Relaxed structures: Ti2Ga

In Ti2Ga, every Ti atom was replaced by Ni or Ta. Each began in the structure of Ti2Ga, and the atoms and the lattice relaxed within its symmetry.

Ni2Ga (P63/mmc), unstable to distortion according to a learned potential, relaxed in PBE (VASP):
{"group": "P6_3/mmc", "cell": {"a": 4.051, "c": 5.035}, "sites": [["Ga", "2c", "1/3", "2/3", 0.25], ["Ni", "2a", 0, 0, 0], ["Ni", "2d", "1/3", "2/3", 0.75]]}
